Relaxed structures: MnFeGe

Biaxial strain was applied to MnFeGe in the (0001) plane. Positive strain is tensile. Indices refer to the conventional cell of the ordered crystal (P63/mmc). The atoms and the rest of the lattice relaxed, so that the only stress is the imposed one.

MnFeGe (P63/mmc), spin-polarized, unstable to distortion according to a learned potential, relaxed in LDA (VASP):
{"group": "P6_3/mmc", "cell": {"a": 4.016, "c": 4.886}, "sites": [["Fe", "2d", "1/3", "2/3", 0.75], ["Ge", "2c", "1/3", "2/3", 0.25], ["Mn", "2a", 0, 0, 0]]}

MnFeGe (P63/mmc), -1% biaxial strain in the (0001) plane, spin-polarized, relaxed in PBEsol (Quantum ESPRESSO):
{"group": "P6_3/mmc", "cell": {"a": 4.002, "c": 4.977}, "sites": [["Fe", "2d", "1/3", "2/3", 0.75], ["Ge", "2c", "1/3", "2/3", 0.25], ["Mn", "2a", 0, 0, 0]]}

MnFeGe (P63/mmc), -1% biaxial strain in the (0001) plane, spin-polarized, relaxed in LDA (VASP):
{"group": "P6_3/mmc", "cell": {"a": 3.976, "c": 4.914}, "sites": [["Fe", "2d", "1/3", "2/3", 0.75], ["Ge", "2c", "1/3", "2/3", 0.25], ["Mn", "2a", 0, 0, 0]]}

MnFeGe (P63/mmc), -0.5% biaxial strain in the (0001) plane, spin-polarized, relaxed in PBEsol (Quantum ESPRESSO):
{"group": "P6_3/mmc", "cell": {"a": 4.022, "c": 4.964}, "sites": [["Fe", "2d", "1/3", "2/3", 0.75], ["Ge", "2c", "1/3", "2/3", 0.25], ["Mn", "2a", 0, 0, 0]]}

MnFeGe (P63/mmc), -0.5% biaxial strain in the (0001) plane, spin-polarized, relaxed in LDA (VASP):
{"group": "P6_3/mmc", "cell": {"a": 3.996, "c": 4.9}, "sites": [["Fe", "2d", "1/3", "2/3", 0.75], ["Ge", "2c", "1/3", "2/3", 0.25], ["Mn", "2a", 0, 0, 0]]}

MnFeGe (P63/mmc), +0.5% biaxial strain in the (0001) plane, spin-polarized, relaxed in PBEsol (Quantum ESPRESSO):
{"group": "P6_3/mmc", "cell": {"a": 4.063, "c": 4.941}, "sites": [["Fe", "2d", "1/3", "2/3", 0.75], ["Ge", "2c", "1/3", "2/3", 0.25], ["Mn", "2a", 0, 0, 0]]}

MnFeGe (P63/mmc), +0.5% biaxial strain in the (0001) plane, spin-polarized, relaxed in LDA (VASP):
{"group": "P6_3/mmc", "cell": {"a": 4.036, "c": 4.873}, "sites": [["Fe", "2d", "1/3", "2/3", 0.75], ["Ge", "2c", "1/3", "2/3", 0.25], ["Mn", "2a", 0, 0, 0]]}

MnFeGe (P63/mmc), +1% biaxial strain in the (0001) plane, spin-polarized, relaxed in PBEsol (Quantum ESPRESSO):
{"group": "P6_3/mmc", "cell": {"a": 4.083, "c": 4.929}, "sites": [["Fe", "2d", "1/3", "2/3", 0.75], ["Ge", "2c", "1/3", "2/3", 0.25], ["Mn", "2a", 0, 0, 0]]}

MnFeGe (P63/mmc), +1% biaxial strain in the (0001) plane, spin-polarized, relaxed in LDA (VASP):
{"group": "P6_3/mmc", "cell": {"a": 4.056, "c": 4.86}, "sites": [["Fe", "2d", "1/3", "2/3", 0.75], ["Ge", "2c", "1/3", "2/3", 0.25], ["Mn", "2a", 0, 0, 0]]}

MnFeGe (P63/mmc), +1% biaxial strain in the (0001) plane, other dimensions held, spin-polarized, relaxed in PBEsol (Quantum ESPRESSO):
{"group": "P6_3/mmc", "cell": {"a": 4.083, "c": 4.952}, "sites": [["Fe", "2d", "1/3", "2/3", 0.75], ["Ge", "2c", "1/3", "2/3", 0.25], ["Mn", "2a", 0, 0, 0]]}

MnFeGe (P63/mmc), +1% biaxial strain in the (0001) plane, other dimensions held, spin-polarized, relaxed in LDA (VASP):
{"group": "P6_3/mmc", "cell": {"a": 4.056, "c": 4.886}, "sites": [["Fe", "2d", "1/3", "2/3", 0.75], ["Ge", "2c", "1/3", "2/3", 0.25], ["Mn", "2a", 0, 0, 0]]}
